Relaxed structures: GaAlN2

In GaAlN2, every N atom was replaced by P or As. Each began in the structure of GaAlN2, and the atoms and the lattice relaxed within its symmetry.

GaAlP2 (Pmn21), relaxed in PBEsol (VASP):
{"group": "Pmn2_1", "cell": {"a": 3.847, "b": 6.664, "c": 6.332}, "sites": [["Al", "2a", 0, 0.4173, 0.5], ["Ga", "2a", 0, 0.0824, 0.9992], ["P", "2a", 0, 0.0832, 0.6255], ["P", "2a", 0, 0.4154, 0.1253]]}

GaAlAs2 (Pmn21), relaxed in PBEsol (VASP):
{"group": "Pmn2_1", "cell": {"a": 4.001, "b": 6.927, "c": 6.586}, "sites": [["Al", "2a", 0, 0.4174, 0.4995], ["As", "2a", 0, 0.0835, 0.6256], ["As", "2a", 0, 0.4161, 0.1253], ["Ga", "2a", 0, 0.0828, 0.9996]]}
